Relaxed structures: Cu4InGa3O8

The amount of Cl in Cu4InGa3O8 was varied, by putting it in place of one O atom (site 3 of 4) in cells of 48 and 16 atoms. In each cell the atoms and the lattice relaxed.

Cl substituting for O (site 3 of 4) in Cu4InGa3O8 (P-3m1), 4.17% Cl, relaxed in PBEsol:
48
Lattice="0.011 5.282 -0.0384 -4.5909 -2.6506 0.0767 -0.2908 -0.1679 23.1312" pbc="T T T"
Ga -2.997 0.025 0.037
Ga -4.522 2.662 0.036
Ga -1.464 2.667 -0.002
O -4.513 0.91 1.026
O -1.455 0.915 0.998
O -2.977 3.551 0.988
Cu -1.449 0.919 2.838
Cu -2.925 3.538 2.822
Cu -4.498 0.962 2.86
O -1.431 0.929 4.684
O -4.472 0.975 4.691
O -2.901 3.554 4.653
Ga -2.931 0.063 5.628
Ga -4.447 2.7 5.689
Ga -1.394 2.713 5.651
O -4.426 -0.8 6.588
O -2.945 1.843 6.699
O -1.385 4.442 6.661
Cu -3.797 -0.437 8.378
Cu -1.46 4.229 8.531
Cu -3.168 1.885 8.57
Cl -0.807 1.289 9.362
O -3.441 1.691 10.439
O -1.765 4.089 10.401
In -3.462 -0.244 11.393
In -0.357 -0.207 11.777
In -1.877 2.427 11.777
O -1.995 0.604 12.819
O -0.261 3.283 12.828
O -3.398 -1.885 12.905
Cu -3.386 -1.876 14.732
Cu -1.963 0.622 14.668
Cu -0.247 3.289 14.656
O -1.852 0.686 16.512
O -0.305 3.331 16.492
O -3.379 -1.948 16.568
Ga -3.362 -0.186 17.548
Ga -1.83 2.455 17.489
Ga -0.298 5.102 17.451
O -3.346 1.584 18.5
O -0.298 1.583 18.462
O -1.81 4.225 18.462
Cu -3.32 1.598 20.337
Cu -0.276 1.596 20.299
Cu -1.785 4.24 20.299
O -1.765 4.255 22.134
O -4.834 -1.036 22.212
O -3.297 1.608 22.172

Cl substituting for O (site 3 of 4) in Cu4InGa3O8 (P-3m1), 12.5% Cl, relaxed in PBEsol:
16
Lattice="3.0476 0 0 -1.5238 2.6393 0 0 0 24.5327" pbc="T T T"
O 1.524 0.88 0.92
Cu 1.524 0.88 2.757
O 1.524 0.88 4.593
Ga 0 0 5.577
O 0 1.76 6.562
Cu 0 1.76 8.42
Cl 0 1.76 10.509
In 0 0 12.911
O 1.524 0.88 14.187
Cu 1.524 0.88 15.998
O 1.524 0.88 17.844
Ga 0 0 18.83
O 0 1.76 19.812
Cu 0 1.76 21.65
O 0 1.76 23.486
Ga 0 0 24.47
